Tetragonal BaScP from first principles

The starting structure is a calculated one from the Alexandria database (agm001051423).

Our DFT code relaxed the cell in r2SCAN, with our DFT code's soft PAW datasets, plane waves to 500 eV, Gaussian smearing of 0.1 eV. That geometry also served for the hybrid HSE06 (our DFT code). A copy was also relaxed with PBEsol (our DFT code) and the machine-learned potential PET-MAD-S 1.6.

Computing times, on virtual CPUs of a shared Intel Xeon server
Method | k-points | One run
r2SCAN (our DFT code) | 10×10×4 | 1.7 min on 1 CPU
r2SCAN (VASP) | 10×10×4 | not given
PBEsol (our DFT code) | 10×10×4 | 59 s on 1 CPU
r2SCAN+SOC (our DFT code) | 10×10×4 | 1.9 min on 2 CPUs
TASK (VASP) | 10×10×4 | not given
HSE06 (our DFT code) | 10×10×4 | 75 s on 8 CPUs
PET-MAD-S 1.6 | n/a | under 1 s on 1 CPU
One run is the wall time to compute the 6-atom cell from scratch, at fixed geometry with those k-points, plus any analysis of its bands, orbitals and charges, which differs between methods.

The formation energy's elemental references include orthorhombic P. HSE06 tends to make a metal's bands too wide and its moments too large, so a GGA is often nearer to measurement. The density of states is a broadened average over interpolated bands, and can be 20% or more from the value at the Fermi level itself.

Tetragonal, P4/nmm (No. 129, origin choice 1), with a = 4.266 Å, c = 10.650 Å
P 2c (0, 1/2, 0.1530)
Sc 2a (0, 0, 0)
Ba 2c (1/2, 0, 0.3001)

Formation energy (eV/atom): r2SCAN gives −1.115, PBEsol gives −0.994, PET-MAD-S 1.6 gives −1.100
Volume per atom (Å³): r2SCAN gives 32.30, PBEsol gives 30.39, PET-MAD-S 1.6 gives 31.63
Bulk modulus (GPa): PBEsol gives 26, PET-MAD-S 1.6 gives 26
Density of states at E_F (states/eV per atom): r2SCAN gives 0.82, HSE06 gives 0.52, PBEsol gives 1.02
Shear modulus (GPa): PBEsol gives 13, PET-MAD-S 1.6 gives 11
Highest phonon at Γ (cm⁻¹): PBEsol gives 317, PET-MAD-S 1.6 gives 315

It has no band gap in r2SCAN. It has none in HSE06 either.

At 0 K, PBEsol finds no imaginary vibration at the zone centre.